Relaxed structures: GaAlN2

Biaxial strain was applied to GaAlN2 in the (0001) plane. Positive strain is tensile. The atoms and the rest of the lattice relaxed, so that the only stress is the imposed one.

GaAlN2 (P3m1), -1.6% biaxial strain in the (0001) plane, relaxed in r2SCAN (VASP):
{"group": "P3m1", "cell": {"a": 3.096, "c": 15.393}, "sites": [["Al", "1a", 0, 0, 0.8334], ["Al", "1c", "2/3", "1/3", 0.6713], ["Al", "1c", "2/3", "1/3", 0.9958], ["Ga", "1a", 0, 0, 0.162], ["Ga", "1a", 0, 0, 0.504], ["Ga", "1c", "2/3", "1/3", 0.3331], ["N", "1a", 0, 0, 0.0345], ["N", "1a", 0, 0, 0.3771], ["N", "1a", 0, 0, 0.7107], ["N", "1c", "2/3", "1/3", 0.2062], ["N", "1c", "2/3", "1/3", 0.5488], ["N", "1c", "2/3", "1/3", 0.873]]}

GaAlN2 (P3m1), -1.6% biaxial strain in the (0001) plane, relaxed in PBEsol (VASP):
{"group": "P3m1", "cell": {"a": 3.097, "c": 15.395}, "sites": [["Al", "1a", 0, 0, 0.8335], ["Al", "1c", "2/3", "1/3", 0.6709], ["Al", "1c", "2/3", "1/3", 0.9963], ["Ga", "1a", 0, 0, 0.1624], ["Ga", "1a", 0, 0, 0.5035], ["Ga", "1c", "2/3", "1/3", 0.3331], ["N", "1a", 0, 0, 0.0354], ["N", "1a", 0, 0, 0.3769], ["N", "1a", 0, 0, 0.7105], ["N", "1c", "2/3", "1/3", 0.2065], ["N", "1c", "2/3", "1/3", 0.5479], ["N", "1c", "2/3", "1/3", 0.8732]]}

GaAlN2 (P3m1), -0.8% biaxial strain in the (0001) plane, relaxed in r2SCAN (VASP):
{"group": "P3m1", "cell": {"a": 3.122, "c": 15.33}, "sites": [["Al", "1a", 0, 0, 0.8337], ["Al", "1c", "2/3", "1/3", 0.6717], ["Al", "1c", "2/3", "1/3", 0.996], ["Ga", "1a", 0, 0, 0.1624], ["Ga", "1a", 0, 0, 0.5044], ["Ga", "1c", "2/3", "1/3", 0.3335], ["N", "1a", 0, 0, 0.0342], ["N", "1a", 0, 0, 0.3768], ["N", "1a", 0, 0, 0.7104], ["N", "1c", "2/3", "1/3", 0.2058], ["N", "1c", "2/3", "1/3", 0.5484], ["N", "1c", "2/3", "1/3", 0.8726]]}

GaAlN2 (P3m1), -0.8% biaxial strain in the (0001) plane, relaxed in PBEsol (VASP):
{"group": "P3m1", "cell": {"a": 3.122, "c": 15.331}, "sites": [["Al", "1a", 0, 0, 0.8338], ["Al", "1c", "2/3", "1/3", 0.6713], ["Al", "1c", "2/3", "1/3", 0.9966], ["Ga", "1a", 0, 0, 0.1628], ["Ga", "1a", 0, 0, 0.5039], ["Ga", "1c", "2/3", "1/3", 0.3335], ["N", "1a", 0, 0, 0.035], ["N", "1a", 0, 0, 0.3765], ["N", "1a", 0, 0, 0.7102], ["N", "1c", "2/3", "1/3", 0.206], ["N", "1c", "2/3", "1/3", 0.5476], ["N", "1c", "2/3", "1/3", 0.8729]]}

GaAlN2 (P3m1), +0.8% biaxial strain in the (0001) plane, relaxed in r2SCAN (VASP):
{"group": "P3m1", "cell": {"a": 3.172, "c": 15.207}, "sites": [["Al", "1a", 0, 0, 0.8343], ["Al", "1c", "2/3", "1/3", 0.6723], ["Al", "1c", "2/3", "1/3", 0.9966], ["Ga", "1a", 0, 0, 0.1631], ["Ga", "1a", 0, 0, 0.5052], ["Ga", "1c", "2/3", "1/3", 0.3343], ["N", "1a", 0, 0, 0.0335], ["N", "1a", 0, 0, 0.376], ["N", "1a", 0, 0, 0.7098], ["N", "1c", "2/3", "1/3", 0.2051], ["N", "1c", "2/3", "1/3", 0.5477], ["N", "1c", "2/3", "1/3", 0.872]]}

GaAlN2 (P3m1), +0.8% biaxial strain in the (0001) plane, relaxed in PBEsol (VASP):
{"group": "P3m1", "cell": {"a": 3.172, "c": 15.202}, "sites": [["Al", "1a", 0, 0, 0.8345], ["Al", "1c", "2/3", "1/3", 0.6721], ["Al", "1c", "2/3", "1/3", 0.9971], ["Ga", "1a", 0, 0, 0.1635], ["Ga", "1a", 0, 0, 0.5048], ["Ga", "1c", "2/3", "1/3", 0.3343], ["N", "1a", 0, 0, 0.0342], ["N", "1a", 0, 0, 0.3758], ["N", "1a", 0, 0, 0.7096], ["N", "1c", "2/3", "1/3", 0.2052], ["N", "1c", "2/3", "1/3", 0.547], ["N", "1c", "2/3", "1/3", 0.8721]]}

GaAlN2 (P3m1), +1.6% biaxial strain in the (0001) plane, relaxed in r2SCAN (VASP):
{"group": "P3m1", "cell": {"a": 3.197, "c": 15.146}, "sites": [["Al", "1a", 0, 0, 0.8347], ["Al", "1c", "2/3", "1/3", 0.6727], ["Al", "1c", "2/3", "1/3", 0.9969], ["Ga", "1a", 0, 0, 0.1634], ["Ga", "1a", 0, 0, 0.5056], ["Ga", "1c", "2/3", "1/3", 0.3346], ["N", "1a", 0, 0, 0.0332], ["N", "1a", 0, 0, 0.3757], ["N", "1a", 0, 0, 0.7096], ["N", "1c", "2/3", "1/3", 0.2047], ["N", "1c", "2/3", "1/3", 0.5474], ["N", "1c", "2/3", "1/3", 0.8717]]}

GaAlN2 (P3m1), +1.6% biaxial strain in the (0001) plane, relaxed in PBEsol (VASP):
{"group": "P3m1", "cell": {"a": 3.197, "c": 15.136}, "sites": [["Al", "1a", 0, 0, 0.8348], ["Al", "1c", "2/3", "1/3", 0.6724], ["Al", "1c", "2/3", "1/3", 0.9974], ["Ga", "1a", 0, 0, 0.1638], ["Ga", "1a", 0, 0, 0.5052], ["Ga", "1c", "2/3", "1/3", 0.3347], ["N", "1a", 0, 0, 0.0338], ["N", "1a", 0, 0, 0.3754], ["N", "1a", 0, 0, 0.7093], ["N", "1c", "2/3", "1/3", 0.2048], ["N", "1c", "2/3", "1/3", 0.5467], ["N", "1c", "2/3", "1/3", 0.8718]]}

GaAlN2 (P3m1), +1.6% biaxial strain in the (0001) plane, other dimensions held, relaxed in r2SCAN (VASP):
{"group": "P3m1", "cell": {"a": 3.197, "c": 15.269}, "sites": [["Al", "1a", 0, 0, 0.8344], ["Al", "1c", "2/3", "1/3", 0.6724], ["Al", "1c", "2/3", "1/3", 0.9966], ["Ga", "1a", 0, 0, 0.1632], ["Ga", "1a", 0, 0, 0.5053], ["Ga", "1c", "2/3", "1/3", 0.3344], ["N", "1a", 0, 0, 0.0334], ["N", "1a", 0, 0, 0.3759], ["N", "1a", 0, 0, 0.7098], ["N", "1c", "2/3", "1/3", 0.205], ["N", "1c", "2/3", "1/3", 0.5476], ["N", "1c", "2/3", "1/3", 0.8719]]}

GaAlN2 (P3m1), +1.6% biaxial strain in the (0001) plane, other dimensions held, relaxed in PBEsol (VASP):
{"group": "P3m1", "cell": {"a": 3.197, "c": 15.267}, "sites": [["Al", "1a", 0, 0, 0.8345], ["Al", "1c", "2/3", "1/3", 0.6721], ["Al", "1c", "2/3", "1/3", 0.9972], ["Ga", "1a", 0, 0, 0.1636], ["Ga", "1a", 0, 0, 0.5049], ["Ga", "1c", "2/3", "1/3", 0.3344], ["N", "1a", 0, 0, 0.0341], ["N", "1a", 0, 0, 0.3757], ["N", "1a", 0, 0, 0.7095], ["N", "1c", "2/3", "1/3", 0.2051], ["N", "1c", "2/3", "1/3", 0.5468], ["N", "1c", "2/3", "1/3", 0.8721]]}
